Relaxed structures: LiZrCu4

In LiZrCu4, a fraction x of the Cu atoms was replaced by Au. Every composition used one cell of 6 atoms with 4 of these sites, and the atoms and the lattice relaxed.

LiZrCu4 (F-43m), relaxed in MS0 (VASP):
{"group": "F-43m", "cell": {"a": 6.872}, "sites": [["Cu", "16e", 0.126, 0.126, 0.626], ["Li", "4a", 0, 0, 0], ["Zr", "4c", 0.25, 0.25, 0.25]]}

LiZrCu3Au (R3m), relaxed in PBEsol (GPAW):
{"group": "R3m", "cell": {"a": 4.927, "c": 12.707}, "sites": [["Au", "3a", 0, 0, 0.6255], ["Cu", "9b", 0.1671, 0.3341, 0.4574], ["Li", "3a", 0, 0, 0.0038], ["Zr", "3a", 0, 0, 0.2486]]}

LiZrCu3Au (R3m), relaxed in MS0 (VASP):
{"group": "R3m", "cell": {"a": 4.913, "c": 12.571}, "sites": [["Au", "3a", 0, 0, 0.6256], ["Cu", "9b", 0.1672, 0.3344, 0.4574], ["Li", "3a", 0, 0, 0.003], ["Zr", "3a", 0, 0, 0.2492]]}

LiZrCu2Au2 (Imm2), relaxed in PBEsol (GPAW):
{"group": "Imm2", "cell": {"a": 4.942, "b": 5.433, "c": 7.155}, "sites": [["Au", "4d", 0, 0.2513, 0.6238], ["Cu", "4c", 0.2498, 0.5, 0.8726], ["Li", "2a", 0, 0, 0.0083], ["Zr", "2b", 0, 0.5, 0.2488]]}

LiZrCu2Au2 (Imm2), relaxed in MS0 (VASP):
{"group": "Imm2", "cell": {"a": 4.935, "b": 5.329, "c": 7.151}, "sites": [["Au", "4d", 0, 0.2516, 0.3762], ["Cu", "4c", 0.2492, 0.5, 0.1271], ["Li", "2a", 0, 0, 0.9931], ["Zr", "2b", 0, 0.5, 0.7503]]}

LiZrCuAu3 (R3m), unstable to distortion according to a learned potential, relaxed in PBEsol (GPAW):
{"group": "R3m", "cell": {"a": 5.421, "c": 12.204}, "sites": [["Au", "9b", 0.001, 0.5005, 0.8737], ["Cu", "3a", 0, 0, 0.3734], ["Li", "3a", 0, 0, 0.0042], ["Zr", "3a", 0, 0, 0.7512]]}

LiZrCuAu3 (R3m), unstable to distortion according to a learned potential, relaxed in MS0 (VASP):
{"group": "R3m", "cell": {"a": 5.35, "c": 12.211}, "sites": [["Au", "9b", 0.0011, 0.5006, 0.8735], ["Cu", "3a", 0, 0, 0.3728], ["Li", "3a", 0, 0, 0.0053], ["Zr", "3a", 0, 0, 0.7514]]}

LiZrAu4 (F-43m), unstable to distortion according to a learned potential, relaxed in PBEsol (GPAW):
{"group": "F-43m", "cell": {"a": 7.65}, "sites": [["Au", "16e", 0.1252, 0.1252, 0.6252], ["Li", "4a", 0, 0, 0], ["Zr", "4c", 0.25, 0.25, 0.25]]}

LiZrAu4 (F-43m), unstable to distortion according to a learned potential, relaxed in MS0 (VASP):
{"group": "F-43m", "cell": {"a": 7.571}, "sites": [["Au", "16e", 0.1253, 0.1253, 0.6253], ["Li", "4a", 0, 0, 0], ["Zr", "4c", 0.25, 0.25, 0.25]]}
